Relaxed structures: CaZn2Al2

The outermost plane of Al on both faces of a (100) film of CaZn2Al2 was replaced by Si, Ga or Ge. The film has 20 atoms in its cell. They relaxed, at the in-plane lattice that an earlier step gave it.

A (100) film of CaZn2Al2, about 8 Å thick, relaxed in PBEsol:
20
Lattice="11.2054 0 0 0 4.0839 0 0 0 19.1259" pbc="T T F"
Zn 1.245 2.042 6.4
Zn 9.96 2.042 6.4
Al 2.828 0 6.55
Al 8.378 0 6.55
Ca 5.603 2.042 6.623
Ca 0 0 8.441
Al 2.809 2.042 8.528
Al 8.396 2.042 8.528
Zn 4.392 0 8.568
Zn 6.813 0 8.568
Al 2.794 0 10.597
Al 8.412 0 10.597
Zn 1.21 2.042 10.558
Zn 9.995 2.042 10.558
Ca 5.603 2.042 10.685
Ca 0 0 12.503
Al 2.775 2.042 12.576
Al 8.43 2.042 12.576
Zn 4.357 0 12.726
Zn 6.848 0 12.726

A (100) film of CaZn2Al2, about 8 Å thick, relaxed in r2SCAN:
20
Lattice="11.2054 0 0 0 4.0839 0 0 0 19.1259" pbc="T T F"
Zn 1.253 2.042 6.364
Zn 9.953 2.042 6.364
Al 2.831 0 6.54
Al 8.374 0 6.54
Ca 5.603 2.042 6.573
Ca 0 0 8.429
Al 2.801 2.042 8.516
Al 8.405 2.042 8.516
Zn 4.385 0 8.559
Zn 6.82 0 8.559
Al 2.802 0 10.61
Al 8.404 0 10.61
Zn 1.217 2.042 10.566
Zn 9.988 2.042 10.566
Ca 5.603 2.042 10.697
Ca 0 0 12.552
Al 2.771 2.042 12.586
Al 8.434 2.042 12.586
Zn 4.35 0 12.762
Zn 6.856 0 12.762

A (100) film of CaZn2Al2, about 8 Å thick, with Si for the outermost Al, relaxed in PBEsol:
20
Lattice="11.2054 0 0 0 4.0839 0 0 0 19.3274" pbc="T T F"
Zn 1.268 2.042 6.433
Zn 9.937 2.042 6.433
Si 2.859 0 6.731
Si 8.346 0 6.731
Ca 5.603 2.042 6.707
Ca 0 0 8.509
Al 2.773 2.042 8.547
Al 8.432 2.042 8.547
Zn 4.38 0 8.716
Zn 6.826 0 8.716
Zn 1.223 2.042 10.612
Zn 9.982 2.042 10.612
Al 2.83 0 10.78
Al 8.376 0 10.78
Ca 5.603 2.042 10.818
Ca 0 0 12.62
Si 2.744 2.042 12.597
Si 8.462 2.042 12.597
Zn 4.335 0 12.895
Zn 6.871 0 12.895

A (100) film of CaZn2Al2, about 8 Å thick, with Si for the outermost Al, relaxed in r2SCAN:
20
Lattice="11.2054 0 0 0 4.0839 0 0 0 19.3274" pbc="T T F"
Zn 1.269 2.042 6.401
Zn 9.937 2.042 6.401
Si 2.878 0 6.725
Si 8.327 0 6.725
Ca 5.603 2.042 6.672
Ca 0 0 8.494
Al 2.769 2.042 8.526
Al 8.437 2.042 8.526
Zn 4.375 0 8.723
Zn 6.83 0 8.723
Zn 1.228 2.042 10.604
Zn 9.978 2.042 10.604
Al 2.834 0 10.801
Al 8.372 0 10.801
Ca 5.603 2.042 10.833
Si 2.724 2.042 12.602
Si 8.481 2.042 12.602
Ca 0 0 12.656
Zn 4.334 0 12.926
Zn 6.872 0 12.926

A (100) film of CaZn2Al2, about 8 Å thick, with Ga for the outermost Al, relaxed in PBEsol:
20
Lattice="11.2054 0 0 0 4.0839 0 0 0 19.3274" pbc="T T F"
Zn 1.26 2.042 6.497
Zn 9.946 2.042 6.497
Ga 2.829 0 6.662
Ga 8.376 0 6.662
Ca 5.603 2.042 6.74
Ca 0 0 8.532
Al 2.815 2.042 8.632
Al 8.39 2.042 8.632
Zn 4.395 0 8.678
Zn 6.811 0 8.678
Zn 1.208 2.042 10.649
Zn 9.998 2.042 10.649
Al 2.787 0 10.696
Al 8.418 0 10.696
Ca 5.603 2.042 10.795
Ca 0 0 12.587
Ga 2.774 2.042 12.665
Ga 8.432 2.042 12.665
Zn 4.343 0 12.831
Zn 6.862 0 12.831

A (100) film of CaZn2Al2, about 8 Å thick, with Ga for the outermost Al, relaxed in r2SCAN:
20
Lattice="11.2054 0 0 0 4.0839 0 0 0 19.3274" pbc="T T F"
Zn 1.27 2.042 6.458
Zn 9.935 2.042 6.458
Ga 2.841 0 6.649
Ga 8.364 0 6.649
Ca 5.603 2.042 6.688
Ca 0 0 8.517
Al 2.808 2.042 8.619
Al 8.398 2.042 8.619
Zn 4.389 0 8.674
Zn 6.817 0 8.674
Al 2.795 0 10.708
Al 8.41 0 10.708
Zn 1.214 2.042 10.654
Zn 9.991 2.042 10.654
Ca 5.603 2.042 10.811
Ca 0 0 12.639
Ga 2.761 2.042 12.679
Ga 8.444 2.042 12.679
Zn 4.333 0 12.87
Zn 6.873 0 12.87

A (100) film of CaZn2Al2, about 8 Å thick, with Ge for the outermost Al, relaxed in PBEsol:
20
Lattice="11.2054 0 0 0 4.0839 0 0 0 19.3274" pbc="T T F"
Zn 1.256 2.042 6.463
Zn 9.949 2.042 6.463
Ge 2.936 0 6.624
Ge 8.27 0 6.624
Ca 5.603 2.042 6.691
Ca 0 0 8.508
Al 2.803 2.042 8.546
Al 8.403 2.042 8.546
Zn 4.386 0 8.747
Zn 6.82 0 8.747
Zn 1.217 2.042 10.58
Zn 9.988 2.042 10.58
Al 2.8 0 10.781
Al 8.405 0 10.781
Ca 5.603 2.042 10.819
Ca 0 0 12.636
Ge 2.667 2.042 12.704
Ge 8.538 2.042 12.704
Zn 4.346 0 12.865
Zn 6.859 0 12.865

A (100) film of CaZn2Al2, about 8 Å thick, with Ge for the outermost Al, relaxed in r2SCAN:
20
Lattice="11.2054 0 0 0 4.0839 0 0 0 19.3274" pbc="T T F"
Zn 1.257 2.042 6.424
Zn 9.949 2.042 6.424
Ge 2.944 0 6.629
Ge 8.262 0 6.629
Ca 5.603 2.042 6.66
Ca 0 0 8.491
Al 2.795 2.042 8.528
Al 8.41 2.042 8.528
Zn 4.382 0 8.754
Zn 6.823 0 8.754
Zn 1.221 2.042 10.574
Zn 9.985 2.042 10.574
Al 2.808 0 10.799
Al 8.398 0 10.799
Ca 5.603 2.042 10.836
Ca 0 0 12.667
Ge 2.659 2.042 12.698
Ge 8.547 2.042 12.698
Zn 4.346 0 12.903
Zn 6.86 0 12.903
